Relaxed structures: Cd2SeTe

Biaxial strain was applied to Cd2SeTe in the (0001) plane. Positive strain is tensile. The atoms and the rest of the lattice relaxed, so that the only stress is the imposed one.

Cd2SeTe (P3m1), -3% biaxial strain in the (0001) plane, relaxed in PBE (GPAW):
{"group": "P3m1", "cell": {"a": 4.382, "c": 7.569}, "sites": [["Cd", "1a", 0, 0, 0.5208], ["Cd", "1c", "2/3", "1/3", 0.9913], ["Se", "1a", 0, 0, 0.8727], ["Te", "1c", "2/3", "1/3", 0.3669]]}

Cd2SeTe (P3m1), -1.5% biaxial strain in the (0001) plane, relaxed in PBE (GPAW):
{"group": "P3m1", "cell": {"a": 4.45, "c": 7.481}, "sites": [["Cd", "1a", 0, 0, 0.5181], ["Cd", "1c", "2/3", "1/3", 0.9886], ["Se", "1a", 0, 0, 0.8753], ["Te", "1c", "2/3", "1/3", 0.3698]]}

Cd2SeTe (P3m1), +1.5% biaxial strain in the (0001) plane, relaxed in PBE (GPAW):
{"group": "P3m1", "cell": {"a": 4.585, "c": 7.31}, "sites": [["Cd", "1a", 0, 0, 0.5128], ["Cd", "1c", "2/3", "1/3", 0.9836], ["Se", "1a", 0, 0, 0.88], ["Te", "1c", "2/3", "1/3", 0.3753]]}

Cd2SeTe (P3m1), +3% biaxial strain in the (0001) plane, relaxed in PBE (GPAW):
{"group": "P3m1", "cell": {"a": 4.653, "c": 7.228}, "sites": [["Cd", "1a", 0, 0, 0.5103], ["Cd", "1c", "2/3", "1/3", 0.9814], ["Se", "1a", 0, 0, 0.8822], ["Te", "1c", "2/3", "1/3", 0.3779]]}

Cd2SeTe (P3m1), +3% biaxial strain in the (0001) plane, other dimensions held, relaxed in PBE (GPAW):
{"group": "P3m1", "cell": {"a": 4.653, "c": 7.395}, "sites": [["Cd", "1a", 0, 0, 0.5123], ["Cd", "1c", "2/3", "1/3", 0.9843], ["Se", "1a", 0, 0, 0.8791], ["Te", "1c", "2/3", "1/3", 0.376]]}
